SnNbGe2 (Pmm2)

This crystal was derived from SnSiGe2 (Pmm2; itself made from Si by substitution) by replacing Si by Nb.

We optimised the atoms and lattice with plane-wave PBEsol in our DFT code, keeping the symmetry. For comparison we relaxed it with the machine-learned potential MACE-MPA-0 and PBE (VASP).

Computing times, on virtual CPUs of a shared Intel Xeon (Granite Rapids) server
Method | k-points | One run
PBEsol (our DFT code) | 9×9×7 | 75 s on 1 CPU
PBE (VASP) | 9×9×7 | not given
MACE-MPA-0 | n/a | under 1 s on 1 CPU
One run is the wall time to compute the 4-atom cell from scratch, at fixed geometry with those k-points, plus any analysis of its bands, orbitals and charges, which differs between methods.

The cell's proportions changed by 76% as it relaxed. A machine-learned potential finds that this structure, once disturbed, distorts and gains at least 469 meV per atom. The density of states is a broadened average over interpolated bands, and can be 20% or more from the value at the Fermi level itself. The Fermi velocity is from interpolated bands, which at times puts it 10 to 20% too low.

data_SnNbGe2
_symmetry_space_group_name_H-M 'Pmm2'
_symmetry_Int_Tables_number 25
_cell_length_a 2.871
_cell_length_b 4.681
_cell_length_c 7.127
_cell_angle_alpha 90
_cell_angle_beta 90
_cell_angle_gamma 90
loop_
_atom_site_label
_atom_site_fract_x
_atom_site_fract_y
_atom_site_fract_z
Nb1 0 0.5 0.3107
Ge1 0.5 0 0.7653
Ge2 0 0 0.4578
Sn1 0.5 0.5 0.9662

At 0 K, PBEsol finds it unstable, with imaginary vibration at the zone centre (down to 86i cm⁻¹). In PBEsol it is unstable against its elements.

Property | PBEsol | MACE-MPA-0 | PBE
Formation energy (eV/atom) | 0.415 | 0.352 | 0.404
Volume per atom (Å³) | 23.94 | 24.03 | 25.19
Density of states at E_F (states/eV per atom) | 0.38 | n/a | 0.40
Highest phonon at Γ (cm⁻¹) | 283 | 214 | n/a
Mean Fermi velocity (10⁵ m/s) | 3.5 | n/a | 3.5

It has no band gap in PBEsol, and the states at the Fermi level are mainly Nb d.